Relaxed structures: InAg7O4

Biaxial strain was applied to InAg7O4 in the (001) plane. Positive strain is tensile. Indices refer to the conventional cell of the ordered crystal (C2/m). The atoms and the rest of the lattice relaxed, so that the only stress is the imposed one.

InAg7O4 (C2/m), +0.75% biaxial strain in the (001) plane, relaxed in PBEsol (VASP):
{"group": "C2/m", "cell": {"a": 7.326, "b": 6.301, "c": 9.47, "beta": 103.75}, "sites": [["Ag", "2a", 0, 0, 0], ["Ag", "2b", 0, 0.5, 0], ["Ag", "2d", 0, 0.5, 0.5], ["Ag", "8j", 0.2402, 0.2552, 0.763], ["In", "2c", 0, 0, 0.5], ["O", "4i", 0.2187, 0, 0.8947], ["O", "4i", 0.2296, 0, 0.3737]]}

InAg7O4 (C2/m), +1.5% biaxial strain in the (001) plane, relaxed in PBEsol (VASP):
{"group": "C2/m", "cell": {"a": 7.381, "b": 6.348, "c": 9.335, "beta": 103.58}, "sites": [["Ag", "2a", 0, 0, 0], ["Ag", "2b", 0, 0.5, 0], ["Ag", "2d", 0, 0.5, 0.5], ["Ag", "8j", 0.24, 0.2553, 0.7633], ["In", "2c", 0, 0, 0.5], ["O", "4i", 0.2199, 0, 0.8957], ["O", "4i", 0.2309, 0, 0.3744]]}

InAg7O4 (C2/m), +2.25% biaxial strain in the (001) plane, relaxed in PBEsol (VASP):
{"group": "C2/m", "cell": {"a": 7.436, "b": 6.395, "c": 9.2, "beta": 103.43}, "sites": [["Ag", "2a", 0, 0, 0], ["Ag", "2b", 0, 0.5, 0], ["Ag", "2d", 0, 0.5, 0.5], ["Ag", "8j", 0.2397, 0.2553, 0.7635], ["In", "2c", 0, 0, 0.5], ["O", "4i", 0.2211, 0, 0.8968], ["O", "4i", 0.232, 0, 0.375]]}

InAg7O4 (C2/m), +2.25% biaxial strain in the (001) plane, other dimensions held, relaxed in PBEsol (VASP):
{"group": "C2/m", "cell": {"a": 7.435, "b": 6.395, "c": 9.616, "beta": 104.18}, "sites": [["Ag", "2a", 0, 0, 0], ["Ag", "2b", 0, 0.5, 0], ["Ag", "2d", 0, 0.5, 0.5], ["Ag", "8j", 0.2405, 0.2558, 0.7651], ["In", "2c", 0, 0, 0.5], ["O", "4i", 0.2198, 0, 0.894], ["O", "4i", 0.2337, 0, 0.3703]]}
